Relaxed structures: Cd5S3Se2

Films of Cd5S3Se2 were cut with (010) or (100) faces. Each has the bulk's composition, and bare surfaces. Indices refer to the conventional cell of the ordered crystal (Imm2). On the cubic axes of the simpler crystal in which S and Se aren't told apart, (010) is of the type {110} and (100) is of the type {110}. The in-plane lattice was held at the bulk's, and all atoms relaxed.

The (010) surface of Cd5S3Se2 (Imm2), 10.5 Å film, relaxed in HSE06:
10
Lattice="5.9799 0.0006 0 -0.0004 4.2332 0 0 0 21.3078" pbc="T T F"
Se 4.516 0 6.269
Cd 3.224 2.117 6.949
Cd 5.891 0.001 8.523
S 1.38 2.117 8.626
S 4.412 0 10.654
Cd 2.94 2.117 10.654
S 1.38 2.117 12.682
Cd 5.891 0.001 12.785
Cd 3.224 2.117 14.359
Se 4.516 0 15.039

The (010) surface of Cd5S3Se2 (Imm2), 10.5 Å film, relaxed in PBEsol:
10
Lattice="5.9169 0.0006 0 -0.0005 4.1895 0 0 0 21.3078" pbc="T T F"
Se 4.479 0 6.293
Cd 3.211 2.095 7.032
Cd 5.817 0.001 8.543
S 1.35 2.095 8.654
S 4.36 0 10.654
Cd 2.904 2.095 10.654
S 1.35 2.095 12.653
Cd 5.817 0.001 12.765
Cd 3.211 2.095 14.276
Se 4.479 0 15.015

The (010) surface of Cd5S3Se2 (Imm2), 10.5 Å film, relaxed in r2SCAN:
10
Lattice="5.9692 0.0006 0 -0.0004 4.227 0 0 0 21.3078" pbc="T T F"
Se 4.513 0 6.265
Cd 3.233 2.114 6.978
Cd 5.873 0.001 8.523
S 1.369 2.114 8.632
S 4.399 0 10.654
Cd 2.931 2.114 10.654
S 1.369 2.114 12.676
Cd 5.873 0.001 12.784
Cd 3.233 2.114 14.329
Se 4.513 0 15.043

The (100) surface of Cd5S3Se2 (Imm2), 8.4 Å film, relaxed in HSE06:
40
Lattice="21.1955 0 0 0 5.9799 0 0 0 19.2813" pbc="T T F"
Se 4.208 1.515 6.172
Se 16.987 1.515 6.172
S 0 1.575 6.386
S 8.543 1.56 6.387
S 12.652 1.56 6.387
Cd 6.398 2.657 6.928
Cd 14.798 2.657 6.928
Cd 2.09 2.756 6.978
Cd 10.598 2.778 7.019
Cd 19.106 2.756 6.978
Cd 0 0.114 8.422
Cd 4.17 0.072 8.367
Cd 17.026 0.072 8.367
Cd 8.542 0.14 8.454
Cd 12.654 0.14 8.454
S 2.076 4.604 8.653
Se 6.376 4.591 8.67
S 10.598 4.613 8.705
Se 14.82 4.591 8.67
S 19.119 4.604 8.653
S 0 1.623 10.576
Se 4.222 1.601 10.612
S 8.522 1.614 10.628
S 12.674 1.614 10.628
Se 16.974 1.601 10.612
Cd 2.056 3.13 10.827
Cd 19.139 3.13 10.827
Cd 6.428 3.061 10.914
Cd 10.598 3.104 10.86
Cd 14.767 3.061 10.914
Cd 8.508 5.746 12.304
Cd 12.687 5.746 12.304
Cd 0 5.768 12.262
Cd 4.2 5.647 12.354
Cd 16.995 5.647 12.354
S 2.055 4.55 12.894
S 19.141 4.55 12.894
S 10.598 4.565 12.895
Se 6.39 4.505 13.109
Se 14.806 4.505 13.109

The (100) surface of Cd5S3Se2 (Imm2), 8.4 Å film, relaxed in PBEsol:
40
Lattice="20.978 0 0 0 5.9169 0 0 0 19.2813" pbc="T T F"
Se 4.163 1.498 6.182
Se 16.815 1.498 6.182
S 8.458 1.537 6.39
S 12.52 1.537 6.39
S 0 1.551 6.392
Cd 6.332 2.607 6.997
Cd 14.646 2.607 6.997
Cd 2.068 2.707 7.051
Cd 10.489 2.731 7.09
Cd 18.91 2.707 7.051
Cd 0 0.124 8.428
Cd 4.124 0.084 8.369
Cd 16.854 0.084 8.369
Cd 8.454 0.152 8.456
Cd 12.524 0.152 8.456
S 2.054 4.567 8.679
Se 6.309 4.555 8.693
S 10.489 4.577 8.729
Se 14.669 4.555 8.693
S 18.924 4.567 8.679
S 0 1.619 10.553
Se 4.18 1.596 10.588
S 8.435 1.609 10.602
S 12.543 1.609 10.602
Se 16.798 1.596 10.588
Cd 2.035 3.11 10.825
Cd 18.943 3.11 10.825
Cd 6.365 3.042 10.912
Cd 14.613 3.042 10.912
Cd 10.489 3.082 10.854
Cd 0 5.689 12.192
Cd 8.421 5.666 12.231
Cd 12.557 5.666 12.231
Cd 4.157 5.566 12.284
Cd 16.821 5.566 12.284
S 2.031 4.495 12.892
S 10.489 4.51 12.889
S 18.947 4.495 12.892
Se 6.326 4.457 13.1
Se 14.652 4.457 13.1

The (100) surface of Cd5S3Se2 (Imm2), 8.4 Å film, relaxed in r2SCAN:
40
Lattice="21.166 0 0 0 5.9692 0 0 0 19.2813" pbc="T T F"
Se 4.201 1.513 6.164
Se 16.965 1.513 6.164
S 0 1.571 6.375
S 8.532 1.556 6.374
S 12.634 1.556 6.374
Cd 6.387 2.637 6.959
Cd 14.779 2.637 6.959
Cd 2.088 2.738 7.011
Cd 19.078 2.738 7.011
Cd 10.583 2.762 7.05
Cd 0 0.12 8.416
Cd 4.163 0.079 8.361
Cd 8.53 0.147 8.446
Cd 12.636 0.147 8.446
Cd 17.003 0.079 8.361
S 2.073 4.603 8.666
Se 6.367 4.59 8.679
S 10.583 4.613 8.717
Se 14.799 4.59 8.679
S 19.093 4.603 8.666
S 0 1.628 10.564
Se 4.216 1.606 10.602
S 8.51 1.619 10.615
S 12.656 1.619 10.615
Se 16.95 1.606 10.602
Cd 2.053 3.132 10.835
Cd 19.113 3.132 10.835
Cd 6.42 3.063 10.92
Cd 10.583 3.104 10.865
Cd 14.746 3.063 10.92
Cd 0 5.746 12.231
Cd 4.196 5.621 12.322
Cd 16.97 5.621 12.322
Cd 8.495 5.723 12.27
Cd 12.671 5.723 12.27
S 2.051 4.54 12.907
S 19.115 4.54 12.907
S 10.583 4.555 12.907
Se 6.382 4.498 13.117
Se 14.784 4.498 13.117
